Computed properties of LaSc2In3N6 (P3m1)

LaSc2In3N6 was derived from YSc2In3N6 (P3m1; itself made from ScN by substitution) by replacing Y by La.

We optimised the atoms and lattice with plane-wave r2SCAN in our DFT code, keeping the symmetry. For comparison we relaxed it with the hybrid HSE06 (VASP).

Computing times, on virtual CPUs of a shared AMD EPYC server
Method | k-points | One run
r2SCAN (our DFT code) | 9×9×2 | 47 s on 1 CPU
r2SCAN+rVV10 (our DFT code) | 9×9×2 | 31 s on 1 CPU
TASK (VASP) | 9×9×2 | not given
DSH (our DFT code) | 5×5×1 | 59 s on 1 CPU
HSE06 (VASP) | 5×5×1 | not given
One run is the wall time to compute the 12-atom cell from scratch, at fixed geometry with those k-points, plus any analysis of its bands, orbitals and charges, which differs between methods. One run of DSH (our DFT code) leaves out the run for its permittivity. Semilocal runs correct the energies, forces and stresses of HSE06 (VASP) for a coarse k-mesh, and a single run's time leaves them out.

For the thermal conductivity, force constants were fitted to randomly displaced supercells, with k-meshes of their own, for the phonons' Boltzmann equation with three-phonon, four-phonon and isotope scattering. The crystal is perfect, ordered and at its 0 K volume, and conduction and scattering by electrons are left out. With r2SCAN or PBEsol, half of about 90 measured crystals came within a fifth and nine in ten within a factor of 2, not counting the softest and most anharmonic, for which no value is given. Heat that tunnels between modes is added, by Wigner's formula. A random alloy can conduct several times less than an ordered one, and tens of times less if its masses differ widely. A learned potential lacks long-range dipole forces, and is typically 10 to 25% from DFT. The HSE06 k-mesh is coarse, which can put its gap about 0.05 eV off.

data_LaSc2In3N6
_symmetry_space_group_name_H-M 'P3m1'
_symmetry_Int_Tables_number 156
_cell_length_a 3.344
_cell_length_b 3.344
_cell_length_c 16.195
_cell_angle_alpha 90
_cell_angle_beta 90
_cell_angle_gamma 120
loop_
_atom_site_label
_atom_site_fract_x
_atom_site_fract_y
_atom_site_fract_z
N1 0 0 0.2334
N2 0.3333 0.6667 0.4319
N3 0.6667 0.3333 0.597
N4 0 0 0.7483
N5 0.3333 0.6667 0.9139
N6 0.6667 0.3333 0.0794
Sc1 0.3333 0.6667 0.1533
Sc2 0.3333 0.6667 0.6713
La1 0.6667 0.3333 0.3336
In1 0 0 0.9953
In2 0 0 0.5123
In3 0.6667 0.3333 0.8302

Method | Band gap (eV) | Formation energy (eV/atom) | Volume per atom (Å³) | Mean lattice thermal conductivity at 300 K (W/(m K))
r2SCAN | 1.01 | −0.864 | 13.07 | 4.36
HSE06 | 1.58 | −0.746 | 12.98 | n/a

In r2SCAN the gap is indirect; the valence edge is mainly N p; the conduction edge is mainly La d and Sc d.

At 0 K, r2SCAN finds no imaginary vibration at the zone centre.